TaNbC2 (P4/nmm)

This crystal was derived from TaC (Fm-3m) by making a 2 + 2 superlattice of Ta and Nb (001) planes.

How was it computed?
The DFT code relaxed the cell in PBEsol, with the DFT code's soft PAW datasets, plane waves to 420 eV, Gaussian smearing of 0.1 eV. A copy was also relaxed with the machine-learned potential MACE-MPA-0.

Computing times, on virtual CPUs of a shared Intel Xeon (Granite Rapids) server
Method | k-points | One run
PBEsol | 13×13×5 | 49 s on 1 CPU
r2SCAN | 13×13×5 | 40 s on 1 CPU
MACE-MPA-0 | n/a | under 1 s on 1 CPU
One run is the wall time to compute the 8-atom cell from scratch, at fixed geometry with those k-points, plus any analysis of its bands, orbitals and charges, which differs between methods.

The formation energy's elemental references include diamond-cubic C. The resistivity is only the part that phonons cause in a perfect, ordered crystal, by the Boltzmann equation with harmonic phonons and no thermal expansion. In tests, half of 39 compounds measured 1.2 to 2 times PBEsol's, in part from their defects. A third measured more, carbides often several times as much, and a few somewhat less. Spin-orbit coupling is left out, and can matter with Ta: in tests with Ta, W, Re, Ir and Pt, leaving it out put the resistivity 4 to 36% low. The mean over directions is the inverse of the mean conductivity, and is near a polycrystal's value.

Where are the atoms?
The crystal is tetragonal (P4/nmm). Its primitive cell in POSCAR format:
TaNbC2
1.0
3.1419 0 0
0 3.1419 0
0 0 8.8957
C Nb Ta
4 2 2
Direct
0.5 0.5 0.999
0.5 0.5 0.5011
0 0 0.251
0 0 0.7489
0 0 0.0013
0.5 0.5 0.2487
0 0 0.4987
0.5 0.5 0.7513

What does the calculation predict?
Property | Method and value
Formation energy (eV/atom) | PBEsol gives −0.665, MACE-MPA-0 gives −0.595
Volume per atom (Å³) | PBEsol gives 10.98, MACE-MPA-0 gives 11.32
Resistivity from phonons at 300 K (mean over directions), in μΩ cm | PBEsol gives 17.8
Bulk modulus (GPa) | PBEsol gives 333, MACE-MPA-0 gives 355

It has no band gap in PBEsol, and the states at the Fermi level are mainly Nb d, Ta d and C p.

What has been measured?
A sample of this composition has been made, with a cell that fits Fm-3m (Demirskyi et al., 2022).

What is known of its stability?
At 0 K, PBEsol finds no imaginary vibration in a supercell of 144 atoms, though r2SCAN in a DFT program finds an imaginary vibration in a supercell of 144 atoms, which may only come from too few k-points.